Relaxed structures: YVO4

In YVO4, a fraction x of the V atoms was replaced by As. Every composition used one cell of 12 atoms with 2 of these sites, and the atoms and the lattice relaxed.

Y2VAsO8 (I-4m2), relaxed in LDA (Quantum ESPRESSO):
{"group": "I-4m2", "cell": {"a": 7.024, "c": 6.228}, "sites": [["As", "2b", 0, 0, 0.5], ["O", "8i", 0, 0.1837, 0.321], ["O", "8i", 0, 0.3154, 0.9262], ["V", "2d", 0, 0.5, 0.75], ["Y", "2a", 0, 0, 0], ["Y", "2c", 0, 0.5, 0.25]]}

YAsO4 (I41/amd), relaxed in LDA (Quantum ESPRESSO):
{"group": "I4_1/amd", "origin": 2, "cell": {"a": 7.008, "c": 6.26}, "sites": [["As", "4a", 0, 0.25, 0.875], ["O", "16h", 0, 0.0666, 0.6957], ["Y", "4b", 0, 0.25, 0.375]]}

YAsO4 (I41/amd), relaxed in mBEEF (VASP):
{"group": "I4_1/amd", "origin": 2, "cell": {"a": 7.105, "c": 6.323}, "sites": [["As", "4a", 0, 0.25, 0.875], ["O", "16h", 0, 0.0693, 0.7004], ["Y", "4b", 0, 0.25, 0.375]]}
